Tetragonal Ho2VPO8 from first principles

The starting structure is Materials Project mp-1223991.

VASP relaxed the atoms and the lattice in PBE+U, with PBE PAW potentials (O, P, V_pv, Ho_3), a 520 eV cutoff, Gaussian smearing of 0.05 eV, U = 3.25 eV on V d and 5×5×5 k-points along the computed cell's own vectors. r2SCAN was run once at that geometry, with no U, from the same starting spins. The spins are collinear and spin–orbit coupling is left out, so no moment has an orbital part. An atom's moment is the part within a sphere round it, so the atoms' moments needn't add up to the cell's.

Computing times, on virtual CPUs of a shared Intel Xeon server
Method | k-points | Work | Runs | Total CPU time
PBE+U (VASP) | 5×5×5 | 1 cell of 12 atoms, relaxed | 6 | 85 min
r2SCAN (VASP) | 5×5×5 | 1 cell of 12 atoms, fixed geometry | 1 | 10 min
A total includes any relaxation, mostly from another method's geometry, and further runs for band edges, spin states, other properties or references, whose cells and meshes can differ.

The 4f electrons of Ho are frozen in the core, as in Ho³⁺, so no computed moment includes theirs. By Hund's rules the free ion has 10 μB, from spin and orbit together, and a crystal's field can lower that. The PBE+U formation energy is against the pure elements, each relaxed by the same method but with no U on V. It includes the fitted corrections of Wang et al. (2021) that the Materials Project uses: −0.687 eV for each O and −1.700 eV for each V. In a test on known compounds, such values lay typically 0.05 eV per atom from measured enthalpies, and over 0.18 in one case of ten. It doesn't show whether the crystal is stable against other compounds.

Net spin moment of the 12-atom cell, without the 4f electrons of Ho: PBE+U gives 0.00 μB, r2SCAN gives 0.00 μB
Formation energy: PBE+U gives −3.362 eV/atom
Volume: PBE+U gives 12.90 Å³ per atom

In PBE+U the state given has no atom with a moment of 0.1 μB or more, and a gap at the computed k-points. Its spins started with sizes of 3 μB on V. The crystal was first relaxed from a start with parallel spins, and two other patterns of signs were then tried at that geometry. Both ended with much the same moments as the first. An order that wasn't tried may lie lower. The relaxation kept the symmetry of the atoms and their starting spins. Any distortions of under 0.02 Å were then averaged out.

The crystal is tetragonal, I-4m2 (No. 119), with a = 7.075 Å, c = 6.184 Å. These and the sites are of the conventional cell, and the computed one has 12 atoms.

Element | Site | Position | Spin moment in PBE+U, without the 4f electrons of Ho (μB) | Spin moment in r2SCAN, without the 4f electrons of Ho (μB)
O | 8i | 0, 0.3276, 0.0924 | 0.00 | 0.00
O | 8i | 0.1858, 0, 0.3174 | 0.00 | 0.00
P | 2c | 0, 1/2, 1/4 | 0.00 | 0.00
V | 2b | 0, 0, 1/2 | 0.00 | 0.00
Ho | 2a | 0, 0, 0 | 0.00 | 0.00
Ho | 2d | 1/2, 0, 1/4 | 0.00 | 0.00